Relaxed structures: NbMoN2

The amount of F in NbMoN2 was varied, by putting it in place of one N atom in cells of 32 and 8 atoms. In each cell the atoms and the lattice relaxed.

F substituting for N in NbMoN2 (P63/mmc), 6.25% F, relaxed in r2SCAN (VASP) (doubtful: the cells may differ in a second way, such as a distortion that only some of them made, so their differences needn't come from the stated change):
{"group": "P3m1", "cell": {"a": 5.817, "c": 11.559}, "sites": [["F", "1a", 0, 0, 0.3622], ["Mo", "1b", "1/3", "2/3", 0.501], ["Mo", "1b", "1/3", "2/3", 0.9984], ["Mo", "3d", 0.3104, 0.1552, 0.9993], ["Mo", "3d", 0.3606, 0.1803, 0.5077], ["N", "1a", 0, 0, 0.1294], ["N", "1c", "2/3", "1/3", 0.6287], ["N", "1c", "2/3", "1/3", 0.8801], ["N", "3d", 0.1664, 0.3328, 0.6268], ["N", "3d", 0.1669, 0.3337, 0.8737], ["N", "3d", 0.5007, 0.0013, 0.123], ["N", "3d", 0.5015, 0.0029, 0.3724], ["Nb", "1b", "1/3", "2/3", 0.2499], ["Nb", "1b", "1/3", "2/3", 0.7511], ["Nb", "3d", 0.3318, 0.1659, 0.7526], ["Nb", "3d", 0.3438, 0.1719, 0.2443]]}

F substituting for N in NbMoN2 (P63/mmc), 6.25% F, relaxed in PBEsol (Quantum ESPRESSO) (doubtful: the cells may differ in a second way, such as a distortion that only some of them made, so their differences needn't come from the stated change):
{"group": "P3m1", "cell": {"a": 5.768, "c": 11.481}, "sites": [["F", "1a", 0, 0, 0.3596], ["Mo", "1b", "1/3", "2/3", 0.5007], ["Mo", "1b", "1/3", "2/3", 0.9987], ["Mo", "3d", 0.3216, 0.1608, 0.9994], ["Mo", "3d", 0.3582, 0.1791, 0.5082], ["N", "1a", 0, 0, 0.1269], ["N", "1c", "2/3", "1/3", 0.6278], ["N", "1c", "2/3", "1/3", 0.8775], ["N", "3d", 0.1663, 0.3326, 0.626], ["N", "3d", 0.1671, 0.3343, 0.8747], ["N", "3d", 0.5005, 0.0009, 0.1233], ["N", "3d", 0.5013, 0.0026, 0.3736], ["Nb", "1b", "1/3", "2/3", 0.25], ["Nb", "1b", "1/3", "2/3", 0.7512], ["Nb", "3d", 0.3315, 0.1658, 0.7527], ["Nb", "3d", 0.3428, 0.1714, 0.2445]]}

F substituting for N in NbMoN2 (P63/mmc), 25% F, relaxed in r2SCAN (VASP) (doubtful):
8
Lattice="2.8915 0 0 -1.4458 2.5041 0 0 0 13.6557" pbc="T T T"
N 0 1.669 1.355
Nb 0 0 2.702
F 0 1.669 4.127
Mo 0 0 7.835
N 1.446 0.835 9.184
Nb 0 0 10.661
N 1.446 0.835 12.07
Mo 0 0 13.518

F substituting for N in NbMoN2 (P63/mmc), 25% F, relaxed in PBEsol (Quantum ESPRESSO) (doubtful: the result may have an error that comes from the set-up or the analysis):
8
Lattice="2.8722 0 0 -1.4361 2.4874 0 0 0 13.4967" pbc="T T T"
N 0 1.658 1.329
Nb 0 0 2.68
F 0 1.658 4.102
Mo 0 0 7.732
N 1.436 0.829 9.059
Nb 0 0 10.53
N 1.436 0.829 11.936
Mo 0 0 13.366
